Crystal record: NbPt2Se2STe3 (Cm)

This crystal was built from VPt2Se3Te3 (Cm; itself made from PtSe2 by substitution) by replacing V by Nb, then replacing 33.3% of the Se by S in an ordered pattern.

The geometry is from r2SCAN+rVV10 (VASP, 450 eV cutoff) under symmetry constraints. Single-point runs followed with the hybrid HSE06 (VASP) and HLE17 (VASP). Values from rev-vdW-DF2 (VASP) follow a separate relaxation.

Computing times, on virtual CPUs of a shared Intel Xeon server
Method | k-points | One run
r2SCAN+rVV10 (VASP) | 8×5×8 | 3.1 min on 16 CPUs
rev-vdW-DF2 (VASP) | 8×5×8 | 2.6 min on 6 CPUs
r2SCAN+rVV10 (VASP, second run) | 8×5×8 | 7.3 min on 4 CPUs
HLE17 (VASP) | 8×5×8 | 8.1 min on 4 CPUs
HSE06 (VASP) | 8×6×8 | 69 min on 16 CPUs
One run is the wall time to compute the 9-atom cell from scratch, at fixed geometry with those k-points, plus any analysis of its bands, orbitals and charges, which differs between methods. HSE06 (VASP) takes its exact exchange from every second k-point along each axis.

The formation energy's elemental references include the S8 molecule. HSE06 tends to make a metal's bands too wide and its moments too large, so a GGA is often nearer to measurement. HLE17 is the meta-GGA TPSS with its exchange raised by a quarter and its correlation halved, for band gaps. The density of states is a broadened average over interpolated bands, and can be 20% or more from the value at the Fermi level itself. The k-mesh alone can make changes of about 3% in the density of states, so its trend here is hardly resolved.

Property | Method and value
Formation energy (eV/atom) | r2SCAN+rVV10 gives −0.461, rev-vdW-DF2 gives −0.396
Volume per atom (Å³) | r2SCAN+rVV10 gives 24.71, rev-vdW-DF2 gives 24.11
Density of states within 0.4 eV of E_F (states/eV per atom) | r2SCAN+rVV10 gives 0.53, HSE06 gives 0.39, rev-vdW-DF2 gives 0.57, HLE17 gives 0.62

It has no band gap in r2SCAN+rVV10, and the states at the Fermi level are mainly Pt d, Nb d and Se p. It has none in HSE06 either.

Its r2SCAN+rVV10 energy of mixing from NbPt2Se3Te3 and NbPt2S3Te3 in the Cm structure is −20 meV/atom.

The crystal is monoclinic (Cm). Its primitive cell in extended XYZ format, in Å:
9
Lattice="0 3.7307 0 0.0551 0 6.2886 9.4796 -1.8654 0.0676" pbc="T T T"
Nb 8.979 1.865 0.198
S 8.397 0 1.684
Se 5.394 1.865 1.407
Se 4.439 0 5.002
Te 1.102 1.865 4.863
Te 7.329 1.865 4.461
Te 2.094 0 1.492
Pt 6.564 0 0.068
Pt 3.265 1.865 0.03